Monoclinic GeSnCl4 from first principles

This crystal was built from PbSnCl4 (C2/m; itself made from PbI2 by substitution) by replacing Pb by Ge.

We optimised the atoms and lattice with plane-wave rev-vdW-DF2 in Quantum ESPRESSO, keeping the symmetry. We then ran the hybrid HSE06 (VASP) on the result.

Computing times, on virtual CPUs of a shared server
Method | k-points | One run
rev-vdW-DF2 (Quantum ESPRESSO) | 6×6×3 | 2.8 min on 8 CPUs
HSE06 (VASP) | 3×3×2 | not given
One run is the wall time to compute the 6-atom cell from scratch, at fixed geometry with those k-points, plus any analysis of its bands, orbitals and charges, which differs between methods.

A machine-learned potential finds that this structure, once disturbed, distorts and gains at least 27 meV per atom. The HSE06 k-mesh misses a band edge, which was reached by a step of 0.08 eV along the rev-vdW-DF2 bands.

Method | Band gap (eV) | Formation energy (eV/atom) | Volume per atom (Å³) | Harmonic-mean electron mass (m_e)
rev-vdW-DF2 | 2.32 | −1.022 | 27.71 | 0.564
HSE06 | 3.25 | n/a | n/a | n/a

In rev-vdW-DF2 the gap is indirect; the valence edge is mainly Cl p and Sn s; the conduction edge is mainly Ge p and Sn p. LDA in the program VASP has no result, as it relaxes the parent to another structure.

The crystal is monoclinic (C2/m). Its primitive cell in fractional coordinates:
a, b, c = 6.245, 6.245, 7.1 Å; α, β, γ = 101.25°, 101.25°, 37.85°
Cl 0.8681 0.8681 0.6414
Cl 0.6257 0.6257 0.892
Cl 0.3743 0.3743 0.108
Cl 0.1319 0.1319 0.3586
Sn 0.5 0.5 0.5
Ge 0 0 0

Sn has 6 Cl at 2.86 to 2.87 Å; Ge has 6 Cl at 2.70 to 2.71 Å.